Relaxed structures: GaSe

One point defect at a time was put into GaSe: Ga vacancy (site 1 of 2); Ga vacancy (site 2 of 2); Se vacancy (site 1 of 2). The perfect cell has 28 atoms. Its lattice was held, and the atoms relaxed.

A neutral Ga vacancy (site 1 of 2) in GaSe (R3m), 28-atom cell, spin-polarized, relaxed in PBE+D3(BJ) (GPAW):
27
Lattice="-5.6695 1.0911 7.9329 -3.7797 -4.3644 -7.9329 1.8898 -5.4555 7.9329" pbc="T T T"
Ga -3.672 -4.424 -6.901
Se -2.021 -5.484 -2.419
Ga -2.043 -3.236 -1.379
Ga -3.853 -6.551 -1.091
Ga -5.728 -3.156 -1.067
Ga -1.789 -3.342 1.058
Ga -3.731 -6.592 1.375
Ga -5.508 -3.366 1.397
Se -3.611 -8.875 2.403
Se -5.641 -5.555 2.399
Se -1.783 -5.436 2.394
Se -7.537 -2.304 2.392
Se -3.532 -2.231 2.433
Se -5.8 -1.023 5.419
Se -5.664 -7.566 5.509
Se -2.058 -7.543 5.495
Se -0.16 -4.259 5.464
Se -3.907 -4.164 5.856
Se -2.117 -1.072 5.909
Ga -5.805 -5.452 6.797
Ga -1.928 -5.404 6.798
Ga -4.162 -1.973 7.011
Ga -5.551 -5.511 9.258
Ga -1.849 -5.484 9.256
Se -5.079 -1.441 9.33
Se -3.702 -4.366 10.294
Ga -3.888 -4.248 14.462

A neutral Ga vacancy (site 2 of 2) in GaSe (R3m), 28-atom cell, relaxed in PBE+D3(BJ) (GPAW):
27
Lattice="-5.6695 1.0911 7.9329 -3.7797 -4.3644 -7.9329 1.8898 -5.4555 7.9329" pbc="T T T"
Ga -3.832 -4.315 -6.785
Se -3.771 -2.313 -2.385
Se -5.102 -5.81 -1.376
Ga -1.753 -3.358 -1.357
Ga -5.573 -3.335 -1.021
Ga -4.167 -6.313 0.944
Ga -1.949 -3.146 1.108
Ga -5.787 -3.152 1.413
Se -3.914 -8.517 2.071
Se -2.124 -5.428 2.066
Se -3.791 -2.085 2.431
Se -5.807 -5.375 2.536
Se -7.727 -2.08 2.48
Se -0.185 -2.071 2.486
Se 0.066 -4.404 5.523
Se -3.688 -4.335 5.548
Se -5.432 -1.138 5.546
Se -5.513 -7.771 5.553
Se -7.56 -4.463 5.606
Ga -5.626 -5.491 6.593
Ga -1.784 -5.516 6.589
Ga -3.69 -2.26 6.911
Ga -5.753 -5.451 9.059
Ga -2.04 -5.431 9.059
Ga -3.955 -2.129 9.35
Se -3.916 -4.387 10.372
Ga -3.756 -4.375 14.555

A neutral Se vacancy (site 1 of 2) in GaSe (R3m), 28-atom cell, relaxed in PBE+D3(BJ) (GPAW):
{"group": "R3", "cell": {"a": 10.0, "c": 23.799}, "sites": [["Ga", "3a", 0, 0, 0.3749], ["Ga", "3a", 0, 0, 0.4776], ["Ga", "9b", 0.0516, 0.2398, 0.1449], ["Ga", "9b", 0.0563, 0.2433, 0.0418], ["Ga", "9b", 0.1508, 0.7117, 0.4819], ["Ga", "9b", 0.1745, 0.7046, 0.3776], ["Se", "3a", 0, 0, 0.8718], ["Se", "9b", 0.048, 0.2372, 0.528], ["Se", "9b", 0.0611, 0.2506, 0.3282], ["Se", "9b", 0.1406, 0.7265, 0.6619], ["Se", "9b", 0.1454, 0.7177, 0.8615]]}
